Relaxed structures: CoB

In CoB, one Co atom in 16 was replaced by Mn, Fe or Ni. All runs used one cell of 32 atoms, in which the atoms and the lattice relaxed.

Mn substituting for Co in CoB (Pnma), 1 in 16, spin-polarized, relaxed in PBEsol:
32
Lattice="-5.1194 0 -3.8983 5.1095 0 -3.885 -0.005 -6.0749 -3.8916" pbc="T T T"
B 0.147 -5.316 -9.231
B -2.4 -5.316 -8.277
B 2.716 -5.316 -8.258
Co -0.925 -3.775 -8.294
Co -4.237 -5.316 -7.285
Co 0.898 -5.316 -7.283
B -2.755 -3.806 -7.32
B 2.38 -3.793 -7.287
Co 0.9 -2.275 -7.288
Mn -1.655 -5.316 -6.344
Co 3.458 -5.316 -6.328
B -0.16 -3.8 -6.325
B 4.938 -3.788 -6.314
Co -1.656 -2.313 -6.336
Co 3.458 -2.244 -6.329
B -0.176 -0.768 -6.32
B -4.945 -2.273 -5.354
Co -3.464 -0.761 -5.355
B 0.178 -5.316 -5.339
Co -3.469 -3.808 -5.342
Co 1.65 -3.796 -5.348
B 0.169 -2.283 -5.347
Co 1.646 -0.748 -5.335
Co -0.913 -3.788 -4.371
B -2.402 -2.282 -4.388
B 2.713 -2.274 -4.381
Co -0.92 -0.781 -4.402
Co 4.201 -0.768 -4.365
Co 0.905 -2.281 -3.396
B -2.75 -0.751 -3.428
B 2.385 -0.763 -3.395
B -0.155 -0.756 -2.434

Fe substituting for Co in CoB (Pnma), 1 in 16, relaxed in PBEsol:
32
Lattice="-5.0817 0 -3.8787 5.0848 0 -3.8829 0.0016 -6.1033 -3.8808" pbc="T T T"
B 0.166 -5.34 -9.206
B 2.717 -5.34 -8.266
Co -0.901 -3.797 -8.265
B -2.36 -5.34 -8.238
Co -4.188 -5.34 -7.256
Co 0.908 -5.34 -7.263
B -2.702 -3.822 -7.271
B 2.375 -3.818 -7.273
Co 0.906 -2.289 -7.265
Fe -1.627 -5.34 -6.331
Co 3.445 -5.34 -6.32
B -0.171 -3.819 -6.312
B 4.919 -3.81 -6.31
Co -1.64 -2.292 -6.318
Co 3.444 -2.286 -6.32
B -0.164 -0.768 -6.308
B 0.162 -5.34 -5.329
Co -3.437 -3.815 -5.322
Co 1.643 -3.821 -5.325
B -4.908 -2.286 -5.331
B 0.176 -2.292 -5.333
Co -3.441 -0.756 -5.323
Co 1.646 -0.762 -5.324
Co -0.901 -3.805 -4.371
B -2.379 -2.287 -4.371
B 2.704 -2.29 -4.373
Co -0.902 -0.781 -4.384
Co 4.182 -0.773 -4.373
Co 0.905 -2.289 -3.384
B -2.704 -0.755 -3.39
B 2.374 -0.76 -3.392
B -0.172 -0.759 -2.431

Ni substituting for Co in CoB (Pnma), 1 in 16, relaxed in PBEsol:
32
Lattice="-5.1304 0 -3.8838 5.1188 0 -3.8683 -0.0058 -6.0734 -3.8761" pbc="T T T"
B 0.155 -5.314 -9.204
B -2.423 -5.314 -8.27
B 2.71 -5.314 -8.21
Co -0.923 -3.811 -8.238
Co -4.217 -5.314 -7.271
Co 0.889 -5.314 -7.254
B -2.757 -3.783 -7.279
B 2.386 -3.791 -7.26
Co 0.898 -2.276 -7.258
Ni -1.676 -5.314 -6.297
Co 3.463 -5.314 -6.301
B -0.16 -3.787 -6.3
B 4.947 -3.8 -6.297
Co -1.658 -2.282 -6.31
Co 3.466 -2.273 -6.302
B -0.178 -0.755 -6.304
B 0.183 -5.314 -5.319
Co -3.483 -3.801 -5.326
Co 1.647 -3.786 -5.322
B -4.97 -2.281 -5.331
B 0.155 -2.274 -5.323
Co -3.478 -0.769 -5.33
Co 1.641 -0.754 -5.318
Co -0.914 -3.806 -4.375
B -2.395 -2.283 -4.37
B 2.729 -2.272 -4.362
Co -0.917 -0.744 -4.362
Co 4.21 -0.749 -4.367
Co 0.904 -2.279 -3.382
B -2.751 -0.772 -3.403
B 2.392 -0.764 -3.384
B -0.155 -0.768 -2.424
